Crystal record: PtIrAl (P3m1)

PtIrAl was built from PtCuAl (P3m1; itself made from Cu by substitution) by replacing Cu by Ir.

The geometry is from PBE (GPAW, 650 eV cutoff) under symmetry constraints. Values from the machine-learned potential PET-OMat-S follow a separate relaxation.

Computing times, on virtual CPUs of a shared server
Method | k-points | One run
PBE (GPAW) | 16×16×6 | 2 min on 2 CPUs
r2SCAN+rVV10 (VASP) | 16×16×6 | not given
PET-OMat-S | n/a | under 1 s on 1 CPU
One run is the wall time to compute the 3-atom cell from scratch, at fixed geometry with those k-points, plus any analysis of its bands, orbitals and charges, which differs between methods.

The plasma energy is the unscreened one, from the bands' slopes on the Fermi surface, which was sampled on a fine grid of its own, and not on the k-mesh. It is not the plasmon's energy, which is shifted by transitions between bands. Among metals that have been measured, Drude fits to optical data mostly come within 10% of such values for simple and noble metals. They are up to about 40% lower for transition metals and their compounds, and lower still for strongly correlated ones. The mean over directions is a root mean square, and can be far from the value in any one direction: here the values in the basal plane and along c differ by a factor of up to 2.3. Spin-orbit coupling can matter with Ir and Pt: in tests on metals with 5d elements, it lowered the plasma energy by 5% typically and 17% at most. The product ρλ of resistivity and mean free path follows from the Fermi surface alone, which was sampled on a fine grid of its own, and not on the k-mesh. It assumes one mean free path λ for all electrons, and gives neither ρ nor λ by itself. The smaller it is, the less resistivity a thin film's or wire's surfaces add. As a guide to real films it is rough: among metals that have been measured, fits to resistivity against thickness match it for some, and are larger for most, at times tenfold. The mean over directions is a harmonic one, and can be far from the value in any one direction: here the values in the basal plane and along c differ by a factor of up to 4.7. Spin-orbit coupling can matter with Ir and Pt: in tests on W and Pt, it raised ρλ by 10 to 25%.

Property | PBE | PET-OMat-S
Formation energy (eV/atom) | −0.534 | −0.559
Volume per atom (Å³) | 14.72 | 14.72
Drude plasma energy (mean over directions), in eV | 5.98 | n/a
Resistivity times mean free path, ρλ (mean over directions), in 10⁻¹⁶ Ω m² | 10.37 | n/a

It has no band gap in PBE, and the states at the Fermi level are mainly Pt d and Ir d.

At 0 K, PET-OMat-S finds no imaginary vibration in a supercell of 12 atoms.

data_PtIrAl
_symmetry_space_group_name_H-M 'P3m1'
_symmetry_Int_Tables_number 156
_cell_length_a 2.832
_cell_length_b 2.832
_cell_length_c 6.359
_cell_angle_alpha 90
_cell_angle_beta 90
_cell_angle_gamma 120
loop_
_atom_site_label
_atom_site_fract_x
_atom_site_fract_y
_atom_site_fract_z
Al1 0.6667 0.3333 0.6637
Ir1 0.3333 0.6667 0.3585
Pt1 0 0 0.9778